Relaxed structures: Ru

Films of Ru with (10-10) faces were cut to different thicknesses. Each has the bulk's composition, and bare surfaces. The in-plane lattice was held at the bulk's, and all atoms relaxed.

The (10-10) surface of Ru (P63/mmc), 11.7 Å film, relaxed in PBEsol (Quantum ESPRESSO):
10
Lattice="2.6909 0 0 0 4.2435 0 0 0 23.1011" pbc="T T F"
Ru 1.345 3.183 6.612
Ru 0 1.061 7.291
Ru 0 3.183 8.828
Ru 1.345 1.061 9.594
Ru 1.345 3.183 11.171
Ru 0 1.061 11.931
Ru 0 3.183 13.507
Ru 1.345 1.061 14.273
Ru 1.345 3.183 15.81
Ru 0 1.061 16.489
